Relaxed structures: In7P4As3

In In7P4As3, every In atom was replaced by Al or Ga. Each began in the structure of In7P4As3, and the atoms and the lattice relaxed within its symmetry.

In7P4As3 (R3m), relaxed in r2SCAN (VASP):
{"group": "R3m", "cell": {"a": 4.237, "c": 72.671}, "sites": [["As", "3a", 0, 0, 0.0377], ["As", "3a", 0, 0, 0.322], ["As", "3a", 0, 0, 0.6063], ["In", "3a", 0, 0, 0.0014], ["In", "3a", 0, 0, 0.1435], ["In", "3a", 0, 0, 0.2857], ["In", "3a", 0, 0, 0.4303], ["In", "3a", 0, 0, 0.5699], ["In", "3a", 0, 0, 0.7172], ["In", "3a", 0, 0, 0.8567], ["P", "3a", 0, 0, 0.1788], ["P", "3a", 0, 0, 0.4656], ["P", "3a", 0, 0, 0.7524], ["P", "3a", 0, 0, 0.892]]}

In7P4As3 (R3m), relaxed in PBEsol (VASP):
{"group": "R3m", "cell": {"a": 4.221, "c": 72.391}, "sites": [["As", "3a", 0, 0, 0.0378], ["As", "3a", 0, 0, 0.322], ["As", "3a", 0, 0, 0.6062], ["In", "3a", 0, 0, 0.0015], ["In", "3a", 0, 0, 0.1435], ["In", "3a", 0, 0, 0.2856], ["In", "3a", 0, 0, 0.4304], ["In", "3a", 0, 0, 0.5698], ["In", "3a", 0, 0, 0.7173], ["In", "3a", 0, 0, 0.8567], ["P", "3a", 0, 0, 0.1788], ["P", "3a", 0, 0, 0.4656], ["P", "3a", 0, 0, 0.7525], ["P", "3a", 0, 0, 0.8919]]}

In7P4As3 (R3m), relaxed in vdW-DF-C09 (SIESTA):
{"group": "R3m", "cell": {"a": 4.255, "c": 72.951}, "sites": [["As", "3a", 0, 0, 0.3938], ["As", "3a", 0, 0, 0.678], ["As", "3a", 0, 0, 0.9623], ["In", "3a", 0, 0, 0.1433], ["In", "3a", 0, 0, 0.2828], ["In", "3a", 0, 0, 0.4301], ["In", "3a", 0, 0, 0.5696], ["In", "3a", 0, 0, 0.7143], ["In", "3a", 0, 0, 0.8565], ["In", "3a", 0, 0, 0.9986], ["P", "3a", 0, 0, 0.1081], ["P", "3a", 0, 0, 0.2476], ["P", "3a", 0, 0, 0.5344], ["P", "3a", 0, 0, 0.8212]]}

Al7P4As3 (R3m), relaxed in vdW-DF-C09 (SIESTA):
{"group": "R3m", "cell": {"a": 3.959, "c": 67.897}, "sites": [["Al", "3a", 0, 0, 0.0015], ["Al", "3a", 0, 0, 0.1435], ["Al", "3a", 0, 0, 0.2856], ["Al", "3a", 0, 0, 0.4304], ["Al", "3a", 0, 0, 0.5697], ["Al", "3a", 0, 0, 0.7173], ["Al", "3a", 0, 0, 0.8566], ["As", "3a", 0, 0, 0.0379], ["As", "3a", 0, 0, 0.322], ["As", "3a", 0, 0, 0.6061], ["P", "3a", 0, 0, 0.1787], ["P", "3a", 0, 0, 0.4656], ["P", "3a", 0, 0, 0.7525], ["P", "3a", 0, 0, 0.8918]]}

Ga7P4As3 (R3m), relaxed in r2SCAN (VASP):
{"group": "R3m", "cell": {"a": 3.918, "c": 67.212}, "sites": [["As", "3a", 0, 0, 0.0379], ["As", "3a", 0, 0, 0.3221], ["As", "3a", 0, 0, 0.6063], ["Ga", "3a", 0, 0, 0.0015], ["Ga", "3a", 0, 0, 0.1435], ["Ga", "3a", 0, 0, 0.2857], ["Ga", "3a", 0, 0, 0.4304], ["Ga", "3a", 0, 0, 0.5698], ["Ga", "3a", 0, 0, 0.7173], ["Ga", "3a", 0, 0, 0.8567], ["P", "3a", 0, 0, 0.1787], ["P", "3a", 0, 0, 0.4655], ["P", "3a", 0, 0, 0.7524], ["P", "3a", 0, 0, 0.8919]]}

Ga7P4As3 (R3m), relaxed in PBEsol (VASP):
{"group": "R3m", "cell": {"a": 3.911, "c": 67.091}, "sites": [["As", "3a", 0, 0, 0.0379], ["As", "3a", 0, 0, 0.322], ["As", "3a", 0, 0, 0.6062], ["Ga", "3a", 0, 0, 0.0015], ["Ga", "3a", 0, 0, 0.1435], ["Ga", "3a", 0, 0, 0.2856], ["Ga", "3a", 0, 0, 0.4304], ["Ga", "3a", 0, 0, 0.5697], ["Ga", "3a", 0, 0, 0.7174], ["Ga", "3a", 0, 0, 0.8566], ["P", "3a", 0, 0, 0.1787], ["P", "3a", 0, 0, 0.4656], ["P", "3a", 0, 0, 0.7525], ["P", "3a", 0, 0, 0.8918]]}

Ga7P4As3 (R3m), relaxed in vdW-DF-C09 (SIESTA):
{"group": "R3m", "cell": {"a": 3.95, "c": 67.763}, "sites": [["As", "3a", 0, 0, 0.0379], ["As", "3a", 0, 0, 0.322], ["As", "3a", 0, 0, 0.6062], ["Ga", "3a", 0, 0, 0.0015], ["Ga", "3a", 0, 0, 0.1435], ["Ga", "3a", 0, 0, 0.2856], ["Ga", "3a", 0, 0, 0.4304], ["Ga", "3a", 0, 0, 0.5697], ["Ga", "3a", 0, 0, 0.7174], ["Ga", "3a", 0, 0, 0.8566], ["P", "3a", 0, 0, 0.1787], ["P", "3a", 0, 0, 0.4656], ["P", "3a", 0, 0, 0.7525], ["P", "3a", 0, 0, 0.8918]]}

Ga7P4As3 (R3m), held on the lattice of In7P4As3, relaxed in r2SCAN (VASP):
{"group": "R3m", "cell": {"a": 4.237, "c": 72.671}, "sites": [["As", "3a", 0, 0, 0.3936], ["As", "3a", 0, 0, 0.6777], ["As", "3a", 0, 0, 0.9617], ["Ga", "3a", 0, 0, 0.1435], ["Ga", "3a", 0, 0, 0.2825], ["Ga", "3a", 0, 0, 0.4304], ["Ga", "3a", 0, 0, 0.5695], ["Ga", "3a", 0, 0, 0.7145], ["Ga", "3a", 0, 0, 0.8565], ["Ga", "3a", 0, 0, 0.9985], ["P", "3a", 0, 0, 0.1085], ["P", "3a", 0, 0, 0.2476], ["P", "3a", 0, 0, 0.5346], ["P", "3a", 0, 0, 0.8216]]}

Ga7P4As3 (R3m), held on the lattice of In7P4As3, relaxed in PBEsol (VASP):
{"group": "R3m", "cell": {"a": 4.221, "c": 72.391}, "sites": [["As", "3a", 0, 0, 0.3937], ["As", "3a", 0, 0, 0.6777], ["As", "3a", 0, 0, 0.9617], ["Ga", "3a", 0, 0, 0.1435], ["Ga", "3a", 0, 0, 0.2824], ["Ga", "3a", 0, 0, 0.4305], ["Ga", "3a", 0, 0, 0.5694], ["Ga", "3a", 0, 0, 0.7145], ["Ga", "3a", 0, 0, 0.8565], ["Ga", "3a", 0, 0, 0.9984], ["P", "3a", 0, 0, 0.1086], ["P", "3a", 0, 0, 0.2475], ["P", "3a", 0, 0, 0.5345], ["P", "3a", 0, 0, 0.8216]]}

Ga7P4As3 (R3m), held on the lattice of In7P4As3, relaxed in vdW-DF-C09 (SIESTA):
{"group": "R3m", "cell": {"a": 4.255, "c": 72.951}, "sites": [["As", "3a", 0, 0, 0.0382], ["As", "3a", 0, 0, 0.3223], ["As", "3a", 0, 0, 0.6063], ["Ga", "3a", 0, 0, 0.0015], ["Ga", "3a", 0, 0, 0.1435], ["Ga", "3a", 0, 0, 0.2855], ["Ga", "3a", 0, 0, 0.4305], ["Ga", "3a", 0, 0, 0.5696], ["Ga", "3a", 0, 0, 0.7174], ["Ga", "3a", 0, 0, 0.8565], ["P", "3a", 0, 0, 0.1785], ["P", "3a", 0, 0, 0.4655], ["P", "3a", 0, 0, 0.7524], ["P", "3a", 0, 0, 0.8915]]}
